Relaxed structures from a DFT study of Na on Si's site in Si3N4 (P31c)

They can include metastable forms and reference structures, such as a clean host or a free molecule. Learned potentials proposed many of the starting structures, and made any amorphous part.

A periodic cell (N96NaSi71, charge +1), relaxed in r2SCAN:
168
Lattice="0 13.4278 0 11.6288 6.7139 0 -3.8763 6.7139 -11.2395" pbc="T T T"
Si 1.566 17.252 -11.234
N 5.396 18.299 -11.163
Si 2.53 23.578 -11.229
Si 5.452 23.979 -11.238
Si -1.838 10.285 -11.117
N -2.489 13.28 -11.053
Si 7.451 19.796 -11.147
N -2.662 8.86 -11.03
N 1.24 11.31 -11.014
N 5.29 13.427 -11.037
N 1.222 15.562 -11.011
Na 4.562 15.844 -10.992
N -2.622 18.023 -11.023
N 1.432 20.102 -11.021
N 5.065 22.289 -11.018
N 2.711 9.339 -9.696
N -1.649 11.09 -9.663
N 2.849 13.129 -9.706
N -1.162 16.038 -9.718
N 2.239 17.818 -9.719
N -1.021 19.839 -9.715
N 6.063 24.56 -9.712
Si 1.322 12.311 -9.587
Si -1.635 12.843 -9.584
Si 6.127 12.882 -9.607
N -0.012 13.424 -9.604
N 7.757 13.452 -9.617
Si 0.312 15.129 -9.591
Si 7.963 15.195 -9.585
N 6.561 16.042 -9.598
Si -2.569 19.045 -9.613
Si 2.254 19.559 -9.592
N 6.724 19.945 -9.617
N 3.882 20.153 -9.589
Si 4.186 21.863 -9.584
Si 5.237 19.098 -9.494
N 0.006 8.95 -8.749
N 3.886 15.669 -8.722
N 7.759 22.413 -8.732
Si -0.223 7.255 -8.431
Si 1.574 9.611 -8.417
Si -1.344 9.949 -8.352
Si 3.662 13.97 -8.41
Si -2.296 16.348 -8.439
Si 5.507 16.315 -8.378
Si 2.531 16.695 -8.411
Si 6.395 23.442 -8.427
Si 7.553 20.755 -8.35
N -2.623 8.819 -8.218
N 1.2 11.296 -8.207
N -2.451 13.45 -8.209
N 5.293 13.431 -8.198
N 1.244 15.542 -8.21
N -2.665 18.028 -8.229
N 5.068 18.014 -8.205
N 1.425 20.159 -8.213
N 5.125 22.267 -8.203
N -1.028 7.025 -6.899
N 2.18 9.03 -6.89
N -1.155 10.811 -6.874
N 6.587 10.819 -6.895
N 2.845 13.729 -6.889
N -1.682 15.746 -6.923
N 2.711 17.527 -6.892
N 6.728 20.473 -6.858
Si 2.243 7.297 -6.785
Si 0.318 11.733 -6.772
Si 8.059 11.741 -6.811
N 0.004 13.432 -6.785
N 7.739 13.436 -6.791
Si -1.62 14.016 -6.778
Si 6.108 14.01 -6.775
Si 9.058 14.547 -6.799
Si 1.321 14.552 -6.78
N 6.003 15.738 -6.809
Si 4.176 18.448 -6.773
N 3.876 20.152 -6.778
Si 5.189 21.281 -6.769
N 0.007 17.912 -5.952
N 3.872 11.187 -5.924
N 7.742 17.901 -5.919
Si -1.349 16.879 -5.652
Si -0.224 6.163 -5.628
Si 2.524 10.155 -5.61
Si 5.448 10.548 -5.613
Si 3.649 12.872 -5.611
Si 6.386 16.872 -5.587
Si 1.565 17.249 -5.62
Si 9.314 17.243 -5.613
Si 7.532 19.589 -5.6
N 1.419 6.695 -5.401
N 5.079 8.861 -5.39
N 1.249 11.317 -5.394
N 9.008 11.332 -5.449
N 5.292 13.39 -5.392
N 1.217 15.563 -5.401
N 8.954 15.557 -5.409
N 5.109 18.037 -5.394
N 9.178 20.111 -5.409
N -1.035 6.406 -4.089
N 2.714 9.328 -4.08
N 6.064 11.109 -4.073
N 2.845 13.12 -4.078
N -1.161 16.056 -4.148
N 6.598 16.057 -4.062
N 2.19 17.827 -4.085
N 9.961 17.809 -4.106
N 6.712 19.832 -4.083
Si 2.245 6.134 -3.987
N 3.87 6.717 -3.961
Si 4.187 8.42 -3.97
Si 1.311 12.308 -3.968
Si 9.057 12.304 -4.025
Si 6.119 12.842 -3.977
N -0.011 13.425 -3.974
N 7.746 13.432 -3.981
Si 0.288 15.133 -3.989
Si 8.059 15.13 -3.992
Si 5.19 19.029 -3.982
Si 9.991 19.539 -3.982
N 7.758 8.911 -3.165
N 0.002 8.955 -3.144
N 3.892 15.66 -3.118
Si 7.547 7.232 -2.813
Si -0.218 7.279 -2.842
Si 1.57 9.602 -2.812
Si 9.358 9.558 -2.822
Si 6.434 9.948 -2.838
Si 3.654 13.971 -2.806
Si 5.459 16.318 -2.8
Si 2.527 16.67 -2.849
Si 10.279 16.706 -2.82
N 8.899 11.262 -2.687
N 1.407 6.712 -2.597
N 5.117 8.836 -2.583
N 1.215 11.283 -2.588
N 5.3 13.437 -2.581
N 1.25 15.534 -2.613
N 8.985 15.56 -2.608
N 5.103 18.011 -2.593
N 9.132 20.018 -2.592
N 9.973 8.933 -1.421
N 2.764 4.078 -1.287
N 6.725 7.032 -1.263
N 2.163 9.003 -1.266
Si 8.056 11.731 -1.3
N 2.845 13.752 -1.27
N 10.621 13.866 -1.268
N 6.059 15.736 -1.262
N 10.476 17.499 -1.276
Si 4.245 5.043 -1.183
N 3.866 6.718 -1.157
Si 2.23 7.269 -1.184
Si 10.008 7.292 -1.24
Si 5.191 7.845 -1.168
N 6.651 10.739 -1.244
Si 0.317 11.709 -1.165
N 0.004 13.394 -1.172
N 7.763 13.422 -1.177
Si 6.114 14.003 -1.163
Si 1.278 14.537 -1.198
Si 9.034 14.605 -1.186
N 10.434 11.62 -0.496
N 3.881 11.186 -0.322
N 7.747 17.897 -0.314
Si 7.539 6.149 -0.002
Si 2.522 10.15 -0.004
Si 3.651 12.878 -0.003

A periodic cell (N96NaSi71, charge +3), relaxed in r2SCAN:
168
Lattice="0 13.4278 0 11.6288 6.7139 0 -3.8763 6.7139 -11.2395" pbc="T T T"
Si 3.644 12.817 -11.234
N 6.353 16.844 -11.173
Si -1.379 16.878 -11.235
Si 5.458 23.952 -11.231
Si -1.823 10.313 -11.13
Na 3.899 15.679 -11.088
Si 7.5 20.12 -11.124
N -2.65 8.878 -11.05
N 1.25 11.298 -11.023
N -2.463 13.372 -11.048
N 5.267 13.409 -10.994
N 1.233 15.574 -11.017
N 5.198 17.854 -11.002
N -2.651 18.042 -11.014
N 1.426 20.094 -11.027
N 5.104 22.255 -11.02
N 6.515 16.121 -9.855
N -1.665 11.112 -9.673
N 2.842 13.119 -9.708
N -1.169 16.042 -9.713
N 2.187 17.813 -9.711
N 6.739 19.838 -9.669
N -1.041 19.856 -9.718
N 2.715 22.723 -9.709
N 6.066 24.537 -9.703
Si 1.315 12.299 -9.591
Si 6.112 12.841 -9.58
Si -1.625 12.862 -9.573
N -0.006 13.427 -9.612
N 7.729 13.473 -9.606
Si 0.31 15.136 -9.596
Si 8.025 15.181 -9.636
Si -2.576 19.046 -9.596
Si 5.22 18.955 -9.601
Si 2.255 19.549 -9.6
N 3.909 20.086 -9.631
Si 4.198 21.81 -9.597
N -0.016 8.958 -8.757
N 3.851 15.659 -8.755
N 7.759 22.369 -8.754
Si 5.422 16.328 -8.451
Si -0.219 7.259 -8.439
Si 1.574 9.597 -8.427
Si -1.353 9.971 -8.352
Si 3.643 13.955 -8.407
Si -2.298 16.335 -8.422
Si 2.492 16.705 -8.409
Si 6.401 23.411 -8.424
Si 7.542 20.707 -8.344
N -2.68 8.86 -8.232
N 1.198 11.286 -8.215
N -2.453 13.436 -8.196
N 5.288 13.449 -8.207
N 1.229 15.539 -8.206
N -2.679 18.019 -8.218
N 5.097 18.002 -8.202
N 1.43 20.171 -8.227
N 5.134 22.23 -8.221
N 6.086 15.748 -6.95
N -1.036 7.034 -6.913
N 2.181 9.03 -6.896
N -1.155 10.815 -6.866
N 6.595 10.8 -6.897
N 2.841 13.736 -6.887
N -1.696 15.746 -6.888
N 2.716 17.524 -6.896
N 6.722 20.45 -6.858
Si 2.244 7.298 -6.792
Si 0.324 11.73 -6.774
Si 8.063 11.726 -6.784
N 0.001 13.427 -6.783
N 7.747 13.428 -6.789
Si -1.621 14.014 -6.764
Si 6.121 14.008 -6.791
Si 1.311 14.551 -6.777
Si 9.053 14.555 -6.801
Si 4.186 18.447 -6.781
N 3.872 20.143 -6.794
Si 5.184 21.266 -6.776
N 3.878 11.193 -5.931
N -0.01 17.908 -5.926
N 7.759 17.917 -5.93
Si -0.229 6.171 -5.634
Si 2.528 10.157 -5.617
Si 5.448 10.54 -5.619
Si 3.657 12.877 -5.614
Si -1.358 16.87 -5.599
Si 6.41 16.876 -5.645
Si 1.562 17.259 -5.622
Si 9.322 17.264 -5.595
Si 7.544 19.596 -5.589
N 1.418 6.692 -5.412
N 5.08 8.854 -5.399
N 1.251 11.316 -5.394
N 8.993 11.315 -5.397
N 5.298 13.419 -5.404
N 1.202 15.573 -5.401
N 8.962 15.571 -5.415
N 5.131 18.034 -5.41
N 9.182 20.134 -5.381
N -1.032 6.423 -4.096
N 2.716 9.336 -4.08
N 6.069 11.119 -4.088
N 2.853 13.124 -4.084
N 6.591 16.039 -4.119
N 2.198 17.832 -4.093
N 9.924 17.853 -4.063
N 6.742 19.845 -4.06
N -1.154 2.63 -4.05
Si 2.257 6.138 -4.002
N 3.886 6.715 -3.973
Si 4.189 8.421 -3.98
Si 1.323 12.311 -3.975
Si 9.069 12.315 -3.986
Si 6.126 12.852 -3.987
N 0.011 13.437 -3.963
N 7.754 13.432 -3.97
Si 0.314 15.135 -3.981
Si 8.063 15.13 -4.001
Si 5.209 19.025 -3.989
Si 10.01 19.588 -3.955
N -0.004 8.97 -3.12
N 7.768 8.978 -3.083
N 3.893 15.661 -3.124
Si -0.201 7.285 -2.862
Si 2.54 16.683 -2.858
Si 7.546 7.29 -2.799
Si 1.57 9.624 -2.813
Si 9.348 9.632 -2.76
Si 6.4 9.999 -2.816
Si 3.67 13.97 -2.818
Si 5.471 16.305 -2.827
Si 10.269 16.717 -2.806
N 1.424 6.727 -2.607
N 5.126 8.835 -2.592
N 1.207 11.307 -2.581
N 9.009 11.315 -2.583
N 5.305 13.432 -2.592
N 1.246 15.562 -2.597
N 8.983 15.555 -2.605
N 5.125 18.002 -2.605
N 9.208 20.242 -2.562
N 2.771 4.096 -1.298
N 2.167 9.023 -1.268
N 2.854 13.755 -1.28
N 10.594 13.773 -1.296
N 6.081 15.715 -1.289
N 10.464 17.528 -1.27
Si 4.267 5.04 -1.198
N 3.885 6.716 -1.168
N 6.742 7.044 -1.247
Si 2.266 7.297 -1.216
Si 5.189 7.851 -1.174
N 6.626 10.78 -1.247
Si 0.304 11.738 -1.165
Si 8.123 11.693 -1.17
Si 6.125 13.975 -1.171
Si 1.318 14.543 -1.212
Si 9.011 14.574 -1.198
Si 10.002 7.322 -1.105
N 9.811 9.087 -1.105
N 7.771 13.385 -1.145
N -0.005 13.454 -1.144
N 3.847 11.197 -0.328
N 7.753 17.866 -0.313
Si 5.407 10.572 -0.006
Si 3.644 12.885 -0.002
Si 6.403 16.83 0.001

A periodic cell (N96NaSi71, charge -2, atomic moments summing to 0.7 μB), relaxed in r2SCAN:
168
Lattice="0 13.4278 0 11.6288 6.7139 0 -3.8763 6.7139 -11.2395" pbc="T T T"
Si 2.523 23.583 -11.233
N 5.354 18.351 -11.117
N -2.65 8.827 -11.011
N 1.255 11.323 -11.02
N -2.546 13.345 -11.037
N 5.293 13.419 -11.043
N 1.223 15.557 -11.017
Na 4.737 16.002 -10.989
N -2.607 18.004 -11.031
N 1.423 20.107 -11.024
N 5.071 22.278 -11.024
N 2.72 9.344 -9.701
N -1.689 11.092 -9.716
N 2.846 13.125 -9.709
N -1.15 16.044 -9.715
N 2.212 17.82 -9.702
N -1.014 19.812 -9.713
N 6.062 24.549 -9.715
Si 1.306 12.312 -9.599
Si -1.681 12.83 -9.641
Si 6.132 12.876 -9.612
N -0.024 13.42 -9.601
N 7.765 13.414 -9.616
Si 0.313 15.115 -9.598
Si 7.996 15.163 -9.609
Si -2.561 19.019 -9.617
Si 5.204 19.03 -9.587
Si 2.252 19.566 -9.595
N 6.724 19.846 -9.643
N 3.86 20.159 -9.554
Si 4.188 21.843 -9.593
N 6.572 15.956 -9.544
N 0.012 8.946 -8.748
N 3.885 15.663 -8.726
N 7.753 22.388 -8.739
Si -0.228 7.26 -8.437
Si 1.573 9.606 -8.43
Si -1.357 9.968 -8.448
Si 3.662 13.967 -8.421
Si -2.303 16.319 -8.446
Si 5.508 16.316 -8.371
Si 2.534 16.694 -8.412
Si 7.548 20.698 -8.428
Si 6.399 23.423 -8.435
N -2.601 8.797 -8.229
N 1.211 11.293 -8.213
N -2.446 13.445 -8.219
N 5.288 13.412 -8.197
N 1.248 15.532 -8.212
N -2.667 18.005 -8.228
N 5.053 18.002 -8.204
N 1.416 20.153 -8.21
N 5.12 22.266 -8.207
N -1.027 7.013 -6.902
N 2.186 9.024 -6.898
N -1.162 10.797 -6.912
N 6.593 10.807 -6.896
N 2.849 13.721 -6.892
N -1.681 15.738 -6.922
N 2.713 17.518 -6.883
N 6.735 20.463 -6.888
Si 2.245 7.288 -6.79
Si 0.307 11.717 -6.793
Si 8.064 11.732 -6.81
N 0.004 13.421 -6.785
N 7.744 13.429 -6.8
Si -1.627 14.001 -6.8
Si 6.111 14.002 -6.781
Si 1.319 14.543 -6.783
Si 9.066 14.546 -6.81
N 5.987 15.729 -6.792
Si 4.185 18.441 -6.783
N 3.877 20.146 -6.768
Si 5.198 21.267 -6.786
N 0.011 17.904 -5.958
N 3.879 11.176 -5.92
N 7.74 17.894 -5.921
Si -1.346 16.873 -5.652
Si -0.219 6.159 -5.628
Si 2.525 10.145 -5.616
Si 5.46 10.536 -5.606
Si 3.654 12.863 -5.614
Si 6.383 16.866 -5.58
Si 1.569 17.241 -5.611
Si 9.32 17.234 -5.639
Si 7.529 19.588 -5.622
N 1.426 6.686 -5.406
N 5.088 8.849 -5.396
N 1.245 11.305 -5.409
N 9.008 11.322 -5.441
N 5.299 13.374 -5.396
N 1.214 15.553 -5.402
N 8.95 15.552 -5.416
N 5.112 18.037 -5.39
N 9.178 20.103 -5.418
N -1.029 6.405 -4.105
N 2.72 9.322 -4.087
N 6.076 11.103 -4.066
N 2.839 13.109 -4.089
N -1.153 16.055 -4.148
N 6.597 16.055 -4.055
N 2.187 17.823 -4.082
N 9.973 17.794 -4.124
N 6.713 19.84 -4.097
Si 2.241 6.134 -3.972
N 3.873 6.718 -3.962
Si 4.2 8.418 -3.966
Si 1.306 12.293 -3.976
Si 9.069 12.295 -4.004
Si 6.126 12.839 -3.969
N -0.013 13.415 -3.98
N 7.752 13.426 -3.998
Si 0.294 15.126 -3.975
Si 8.062 15.127 -3.986
Si 5.19 19.028 -3.973
Si 9.989 19.525 -3.993
N 7.777 8.921 -3.158
N -0.003 8.929 -3.13
N 3.885 15.658 -3.147
Si -0.238 7.241 -2.8
Si 7.553 7.239 -2.818
Si 1.569 9.569 -2.809
Si 9.381 9.578 -2.802
Si 6.466 9.969 -2.797
Si 3.639 13.977 -2.812
Si 5.442 16.322 -2.798
Si 2.528 16.682 -2.809
Si 10.284 16.689 -2.824
N 1.413 6.736 -2.604
N 5.136 8.841 -2.582
N 1.212 11.26 -2.603
N 8.945 11.279 -2.647
N 5.282 13.438 -2.594
N 1.268 15.507 -2.613
N 8.983 15.566 -2.607
N 5.095 18.013 -2.59
N 9.128 19.994 -2.6
N 10.022 8.898 -1.45
N 2.777 4.029 -1.271
N 6.724 7.026 -1.275
Si 10.02 7.272 -1.25
N 2.183 8.999 -1.274
N 2.841 13.726 -1.28
N 10.545 13.741 -1.306
N 6.032 15.745 -1.261
N 10.48 17.492 -1.281
Si 4.191 5.005 -1.166
N 3.855 6.706 -1.16
Si 5.178 7.828 -1.171
N 6.701 10.762 -1.224
Si 0.328 11.694 -1.172
Si 8.178 11.783 -1.177
N 0.015 13.37 -1.179
N 7.718 13.465 -1.225
Si 6.105 14.009 -1.176
Si 1.283 14.545 -1.16
Si 9.04 14.568 -1.19
Si 2.187 7.246 -1.135
N 0.2 4.56 -0.592
N 3.898 11.176 -0.329
N 7.753 17.895 -0.316
Si 1.582 3.78 -0.014
Si 7.537 6.151 -0.007
Si 2.541 10.134 -0.015
Si 5.473 10.536 -0.002
Si 11.084 12.668 -0.023
Si 3.655 12.869 -0.011
Si 9.329 17.246 -0.003

A periodic cell (N96NaSi71, atomic moments summing to 0.7 μB), relaxed in r2SCAN:
168
Lattice="0 13.4278 0 11.6288 6.7139 0 -3.8763 6.7139 -11.2395" pbc="T T T"
Si -2.193 10.565 -11.215
N -2.736 8.941 -11.069
N -2.403 13.09 -11.111
N 5.345 18.348 -11.122
N 1.265 11.332 -11.026
N 5.288 13.417 -11.03
N 1.228 15.566 -11.019
Na 4.518 15.939 -11.002
N -2.62 18.009 -11.029
N 1.4 20.108 -11.026
N 5.059 22.285 -11.033
N 2.711 9.345 -9.707
N -1.579 11.063 -9.668
N 2.85 13.125 -9.709
N -1.165 16.026 -9.723
N 2.214 17.822 -9.714
N -1.033 19.829 -9.718
N 6.65 19.883 -9.66
N 6.061 24.553 -9.714
Si 1.318 12.305 -9.595
Si -1.613 12.78 -9.575
Si 6.129 12.869 -9.6
N -0.003 13.427 -9.599
N 7.759 13.441 -9.632
Si 0.313 15.123 -9.601
Si 8.001 15.184 -9.627
N 6.563 16.005 -9.579
Si -2.57 19.026 -9.616
Si 2.222 19.568 -9.597
N 3.829 20.164 -9.568
Si 4.178 21.853 -9.597
Si 5.147 19.05 -9.534
N 7.745 22.386 -8.758
N 0.021 8.928 -8.729
N 3.869 15.661 -8.734
Si -2.315 16.321 -8.452
Si 7.529 20.699 -8.451
Si -0.23 7.248 -8.431
Si 1.577 9.605 -8.425
Si -1.328 9.944 -8.406
Si 3.654 13.961 -8.416
Si 5.468 16.315 -8.38
Si 2.516 16.701 -8.411
Si 6.393 23.421 -8.437
N -2.617 8.807 -8.242
N 1.215 11.292 -8.208
N -2.458 13.442 -8.238
N 5.287 13.427 -8.201
N 1.237 15.541 -8.213
N -2.677 18.009 -8.232
N 5.027 17.995 -8.203
N 1.405 20.136 -8.203
N 5.112 22.266 -8.213
N -1.045 7.011 -6.906
N 2.192 9.025 -6.896
N -1.156 10.79 -6.89
N 6.586 10.807 -6.9
N 2.84 13.724 -6.894
N -1.693 15.739 -6.928
N 2.702 17.519 -6.886
N 6.73 20.46 -6.903
Si 2.242 7.291 -6.794
Si 0.311 11.717 -6.785
Si 8.055 11.731 -6.81
N -0.007 13.419 -6.79
N 7.734 13.429 -6.804
Si -1.635 14.006 -6.808
Si 6.106 14.003 -6.782
Si 1.309 14.543 -6.789
Si 9.052 14.546 -6.814
N 6.005 15.737 -6.828
Si 4.167 18.443 -6.771
N 3.873 20.146 -6.777
Si 5.194 21.269 -6.789
N 0 17.908 -5.956
N 3.872 11.18 -5.915
N 7.742 17.9 -5.927
Si -1.353 16.876 -5.661
Si -0.226 6.165 -5.633
Si 2.522 10.143 -5.61
Si 5.451 10.539 -5.613
Si 3.644 12.867 -5.613
Si 6.386 16.873 -5.596
Si 1.559 17.245 -5.616
Si 9.317 17.239 -5.63
Si 7.525 19.593 -5.631
N 1.417 6.691 -5.413
N 5.086 8.851 -5.398
N 1.243 11.305 -5.401
N 8.995 11.319 -5.436
N 5.287 13.39 -5.399
N 1.207 15.557 -5.41
N 8.942 15.557 -5.424
N 5.113 18.038 -5.398
N 9.173 20.114 -5.422
N -1.035 6.41 -4.108
N 2.708 9.319 -4.077
N 6.073 11.114 -4.074
N 2.831 13.116 -4.086
N 6.585 16.049 -4.079
N -1.157 16.054 -4.145
N 2.185 17.827 -4.092
N 9.958 17.812 -4.112
N 6.716 19.849 -4.101
Si 2.238 6.134 -3.993
N 3.869 6.719 -3.971
Si 4.192 8.419 -3.973
Si 1.308 12.29 -3.972
Si 9.063 12.313 -4.018
Si 6.114 12.85 -3.975
N -0.008 13.42 -3.975
N 7.743 13.433 -3.993
Si 0.301 15.127 -3.992
Si 8.052 15.134 -3.999
Si 5.191 19.031 -3.983
Si 9.998 19.54 -4.007
N 7.768 8.939 -3.15
N 3.878 15.66 -3.16
N -0.023 8.928 -3.1
Si 9.352 9.611 -2.855
Si -0.252 7.238 -2.797
Si 7.541 7.248 -2.823
Si 1.556 9.563 -2.8
Si 6.436 9.984 -2.809
Si 3.634 13.983 -2.818
Si 5.44 16.321 -2.815
Si 2.536 16.692 -2.824
Si 10.271 16.704 -2.817
N 1.402 6.723 -2.618
N 5.133 8.847 -2.588
N 1.211 11.26 -2.594
N 8.963 11.299 -2.639
N 5.27 13.438 -2.594
N 1.239 15.55 -2.615
N 8.957 15.594 -2.615
N 5.114 18.014 -2.604
N 9.146 20.054 -2.607
N 9.892 8.886 -1.433
N 2.807 4.031 -1.285
N 6.745 7.048 -1.27
N 2.16 8.966 -1.254
N 10.476 13.715 -1.325
N 2.831 13.758 -1.277
N 6.025 15.749 -1.272
N 10.468 17.523 -1.282
Si 4.224 5.009 -1.183
N 3.896 6.711 -1.19
Si 2.237 7.216 -1.2
Si 10.018 7.227 -1.215
Si 5.195 7.842 -1.176
N 6.691 10.764 -1.226
Si 0.327 11.706 -1.17
Si 8.128 11.796 -1.206
N 0.022 13.402 -1.174
N 7.693 13.468 -1.216
Si 6.076 14.017 -1.174
Si 1.289 14.585 -1.173
Si 8.992 14.6 -1.211
N 0.616 5.186 -0.255
N 3.875 11.179 -0.335
N 7.752 17.897 -0.325
Si 7.528 6.143 -0.004
Si 2.523 10.129 -0.012
Si 5.449 10.547 -0.004
Si 10.719 12.578 -0.046
Si 3.632 12.875 -0.014
Si 6.398 16.868 -0.001
Si 9.325 17.253 -0.002

A periodic cell (N96NaSi71, charge +2, atomic moments summing to 0.7 μB), relaxed in r2SCAN:
168
Lattice="0 13.4278 0 11.6288 6.7139 0 -3.8763 6.7139 -11.2395" pbc="T T T"
Si 3.622 12.785 -11.238
Si -1.388 16.882 -11.236
Si -0.24 19.618 -11.237
Si 5.458 23.921 -11.237
N -2.796 8.992 -11.095
Na 3.756 15.593 -11.076
N 6.036 16.638 -11.116
N 1.245 11.296 -11.028
N 5.246 13.4 -10.992
N -2.418 13.466 -11.002
N 1.227 15.574 -11.021
N 5.183 17.792 -11.021
N -2.661 18.045 -11.018
N 1.432 20.088 -11.023
N 5.117 22.228 -11.021
N 6.421 16.071 -9.865
N -1.744 11.153 -9.716
N 2.839 13.107 -9.709
Si 8.024 15.171 -9.683
N -1.167 16.061 -9.707
N 2.183 17.805 -9.709
N 6.799 19.703 -9.729
N -1.054 19.861 -9.714
N 2.713 22.706 -9.713
N 6.051 24.525 -9.705
Si 1.301 12.288 -9.597
Si 6.1 12.824 -9.578
Si -1.619 12.878 -9.583
N 0.012 13.432 -9.592
N 7.713 13.464 -9.617
Si 0.298 15.135 -9.597
Si 5.262 18.948 -9.575
Si -2.585 19.04 -9.596
Si 2.26 19.545 -9.595
N 3.927 20.061 -9.626
Si 4.203 21.796 -9.608
N -0.03 8.962 -8.761
N 7.743 22.357 -8.753
N 3.822 15.644 -8.746
Si -1.39 10.004 -8.46
Si -0.228 7.275 -8.442
Si 1.557 9.59 -8.437
Si 3.624 13.934 -8.399
Si -2.318 16.317 -8.425
Si 5.373 16.308 -8.403
Si 2.468 16.703 -8.398
Si 7.54 20.663 -8.44
Si 6.396 23.394 -8.428
N -2.709 8.862 -8.265
N 1.199 11.281 -8.216
N 5.278 13.446 -8.207
N -2.446 13.459 -8.197
N 1.212 15.539 -8.2
N -2.696 18.01 -8.221
N 5.064 17.978 -8.193
N 1.424 20.171 -8.228
N 5.121 22.226 -8.223
N -1.047 7.037 -6.917
N 2.172 9.026 -6.901
N -1.178 10.8 -6.908
N 6.58 10.799 -6.9
N 2.825 13.729 -6.88
N -1.707 15.748 -6.879
N 6.068 15.735 -6.93
N 2.7 17.52 -6.888
N 6.716 20.426 -6.909
Si 2.236 7.296 -6.789
Si 0.298 11.714 -6.79
Si 8.051 11.72 -6.787
N -0.017 13.418 -6.777
N 7.739 13.424 -6.794
Si -1.64 14.013 -6.77
Si 6.113 13.993 -6.785
Si 1.288 14.542 -6.776
Si 9.041 14.564 -6.821
Si 4.169 18.442 -6.764
N 3.865 20.137 -6.792
Si 5.189 21.252 -6.79
N 3.863 11.188 -5.927
N -0.023 17.91 -5.924
N 7.747 17.906 -5.935
Si -0.237 6.178 -5.631
Si 2.509 10.151 -5.623
Si 5.434 10.531 -5.624
Si 3.642 12.871 -5.604
Si -1.367 16.871 -5.6
Si 6.406 16.868 -5.622
Si 1.546 17.258 -5.612
Si 9.317 17.251 -5.619
Si 7.526 19.59 -5.618
N 1.411 6.693 -5.408
N 5.081 8.841 -5.406
N 1.233 11.313 -5.401
N 8.978 11.309 -5.395
N 5.286 13.411 -5.4
N 1.18 15.57 -5.404
N 8.941 15.562 -5.419
N 5.12 18.021 -5.399
N 9.163 20.129 -5.382
N -1.035 6.415 -4.094
N 2.706 9.331 -4.089
N 6.053 11.111 -4.086
N 2.84 13.124 -4.074
N 6.592 16.041 -4.091
N 2.18 17.832 -4.095
N 9.912 17.831 -4.069
N 6.728 19.83 -4.072
N -1.166 2.623 -4.037
Si 2.241 6.136 -3.983
N 3.874 6.709 -3.978
Si 4.175 8.41 -3.988
Si 1.31 12.305 -3.978
Si 9.066 12.319 -3.992
Si 6.109 12.848 -3.979
N -0.005 13.429 -3.964
N 7.74 13.423 -3.964
Si 0.31 15.126 -3.977
Si 8.068 15.122 -3.978
Si 5.187 19.011 -3.968
Si 9.999 19.57 -3.967
N -0.006 8.942 -3.09
N 7.75 8.964 -3.069
N 3.866 15.673 -3.109
Si -0.216 7.246 -2.807
Si 7.526 7.268 -2.803
Si 1.567 9.61 -2.808
Si 9.314 9.631 -2.784
Si 6.373 9.986 -2.819
Si 3.646 13.986 -2.8
Si 5.446 16.309 -2.81
Si 2.516 16.719 -2.812
Si 10.27 16.691 -2.802
N 1.429 6.732 -2.588
N 5.113 8.82 -2.596
N 1.195 11.298 -2.59
N 8.984 11.301 -2.592
N 5.291 13.433 -2.584
N 9.016 15.494 -2.581
N 1.228 15.569 -2.602
N 5.079 17.997 -2.581
N 9.201 20.245 -2.568
N 2.662 4.139 -1.289
N 2.196 9.044 -1.28
N 10.63 13.616 -1.27
N 2.833 13.78 -1.258
N 6.074 15.708 -1.286
N 10.454 17.538 -1.278
Si 4.167 5.005 -1.165
N 3.875 6.711 -1.163
N 6.734 7.032 -1.248
Si 2.253 7.313 -1.171
Si 5.166 7.829 -1.178
N 6.607 10.764 -1.247
Si 0.303 11.741 -1.173
Si 8.084 11.684 -1.196
Si 6.131 13.977 -1.167
Si 9.113 14.488 -1.158
Si 1.304 14.611 -1.171
Si 9.996 7.263 -1.102
N 9.781 9.08 -1.053
N 7.779 13.367 -1.129
N -0.003 13.462 -1.149
N 3.836 11.213 -0.324
N 7.751 17.843 -0.317
Si 1.434 4 -0.036
Si 5.384 10.575 -0.001
Si 11.529 12.733 -0.025
Si 6.385 16.822 0.001
